Relaxed structures: Bi4PO4Cl

In Bi4PO4Cl, a fraction x of the Bi atoms was replaced by Sb. Every composition used one cell of 10 atoms with 4 of these sites, and the atoms and the lattice relaxed.

Sb4PO4Cl (C2/m), unstable to distortion according to a learned potential, relaxed in PBE (VASP):
{"group": "C2/m", "cell": {"a": 12.213, "b": 3.755, "c": 8.022, "beta": 103.19}, "sites": [["Cl", "2a", 0, 0, 0], ["O", "4i", 0.244, 0.5, 0.6249], ["O", "4i", 0.2493, 0, 0.892], ["P", "2c", 0, 0, 0.5], ["Sb", "4i", 0.1283, 0.5, 0.3893], ["Sb", "4i", 0.1595, 0.5, 0.8463]]}
